Relaxed structures: Ti2PtNiCu2Al2

One point defect at a time was put into Ti2PtNiCu2Al2: Al-on-Ni antisite; Ti-on-Ni antisite. The perfect cell has 32 atoms. Its lattice was held, and the atoms relaxed.

A neutral Al-on-Ni antisite in Ti2PtNiCu2Al2 (P-4m2), 32-atom cell, relaxed in r2SCAN:
{"group": "I-4m2", "cell": {"a": 8.443, "c": 12.205}, "sites": [["Al", "2b", 0, 0, 0.5], ["Al", "8i", 0, 0.2462, 0.8801], ["Al", "8i", 0, 0.2607, 0.3752], ["Cu", "2c", 0, 0.5, 0.25], ["Cu", "2d", 0, 0.5, 0.75], ["Cu", "4e", 0, 0, 0.2604], ["Cu", "8g", 0.2426, 0.2426, 0.5], ["Ni", "2a", 0, 0, 0], ["Ni", "4f", 0, 0.5, 0.0015], ["Pt", "8h", 0.2483, 0.2517, 0.25], ["Ti", "8i", 0, 0.2457, 0.1174], ["Ti", "8i", 0, 0.262, 0.6231]]}

A neutral Al-on-Ni antisite in Ti2PtNiCu2Al2 (P-4m2), 32-atom cell, relaxed in PBEsol:
{"group": "I-4m2", "cell": {"a": 8.404, "c": 12.178}, "sites": [["Al", "2a", 0, 0, 0], ["Al", "8i", 0, 0.2462, 0.3802], ["Al", "8i", 0, 0.2613, 0.8751], ["Cu", "2c", 0, 0.5, 0.25], ["Cu", "2d", 0, 0.5, 0.75], ["Cu", "4e", 0, 0, 0.2396], ["Cu", "8g", 0.2426, 0.2426, 0], ["Ni", "2b", 0, 0, 0.5], ["Ni", "4f", 0, 0.5, 0.5014], ["Pt", "8h", 0.2484, 0.2516, 0.75], ["Ti", "8i", 0, 0.2455, 0.6174], ["Ti", "8i", 0, 0.2619, 0.1231]]}

A neutral Ti-on-Ni antisite in Ti2PtNiCu2Al2 (P-4m2), 32-atom cell, spin-polarized, relaxed in r2SCAN:
{"group": "I-4m2", "cell": {"a": 8.443, "c": 12.205}, "sites": [["Al", "8i", 0, 0.2464, 0.8805], ["Al", "8i", 0, 0.2598, 0.3752], ["Cu", "2c", 0, 0.5, 0.25], ["Cu", "2d", 0, 0.5, 0.75], ["Cu", "4e", 0, 0, 0.2592], ["Cu", "8g", 0.244, 0.244, 0.5], ["Ni", "2a", 0, 0, 0], ["Ni", "4f", 0, 0.5, 0.0014], ["Pt", "8h", 0.2498, 0.2502, 0.75], ["Ti", "2b", 0, 0, 0.5], ["Ti", "8i", 0, 0.247, 0.1181], ["Ti", "8i", 0, 0.2585, 0.6218]]}

A neutral Ti-on-Ni antisite in Ti2PtNiCu2Al2 (P-4m2), 32-atom cell, spin-polarized, relaxed in PBEsol:
{"group": "I-4m2", "cell": {"a": 8.404, "c": 12.178}, "sites": [["Al", "8i", 0, 0.2466, 0.3805], ["Al", "8i", 0, 0.259, 0.8756], ["Cu", "2c", 0, 0.5, 0.25], ["Cu", "2d", 0, 0.5, 0.75], ["Cu", "4e", 0, 0, 0.2408], ["Cu", "8g", 0.2442, 0.2442, 0], ["Ni", "2b", 0, 0, 0.5], ["Ni", "4f", 0, 0.5, 0.5016], ["Pt", "8h", 0.2497, 0.2503, 0.25], ["Ti", "2a", 0, 0, 0], ["Ti", "8i", 0, 0.2474, 0.6183], ["Ti", "8i", 0, 0.2582, 0.1214]]}
